Orthorhombic Mn2Fe2PdNi3 from first principles

The starting structure is that of NiMn (P4/mmm), with 1/4 of the Ni replaced by Pd and 1/2 of the Mn replaced by Fe in one ordered arrangement.

How was it computed?
The geometry is from PBE (VASP, 500 eV cutoff) under symmetry constraints. Single-point runs followed with r2SCAN (VASP). Values from the machine-learned potential MACE-MPA-0 follow a separate relaxation.

Computing times, on virtual CPUs of a shared server
Method | k-points | One run
PBE (VASP) | 9×10×5 | 3.1 min on 6 CPUs
r2SCAN (VASP) | 9×10×5 | 5.5 min on 16 CPUs
MACE-MPA-0 | n/a | under 1 s on 1 CPU
One run is the wall time to compute the 8-atom cell from scratch, at fixed geometry with those k-points, plus any analysis of its bands, orbitals and charges, which differs between methods.

The density of states is a broadened average over interpolated bands, and can be 20% or more from the value at the Fermi level itself. The formation energy's elemental references include antiferromagnetic fcc Mn. The spins were started parallel, and another order may lie lower.

Where are the atoms?
The crystal is orthorhombic, Pmmm (No. 47), with a = 3.545 Å, b = 3.774 Å, c = 7.458 Å. Its sites are Mn 2q (0, 0, 0.238); Fe 1e (0, 1/2, 0), 1g (0, 1/2, 1/2); Ni 1b (1/2, 0, 0), 2t (1/2, 1/2, 0.243); Pd 1d (1/2, 0, 1/2).

What does the calculation predict?
Property | PBE | MACE-MPA-0 | r2SCAN
Formation energy (eV/atom) | 0.001 | −0.036 | n/a
Spin moment per atom (μB) | 1.85 | n/a | 2.03
Volume per atom (Å³) | 12.47 | 12.38 | n/a
Bulk modulus (GPa) | n/a | 152 | n/a
Density of states at E_F (states/eV per atom) | 1.07 | n/a | 0.53

It has no band gap in PBE, and the states at the Fermi level are mainly Fe d, Ni d and Mn d.

What is known of its stability?
At 0 K, MACE-MPA-0 finds no imaginary vibration in a supercell of 32 atoms.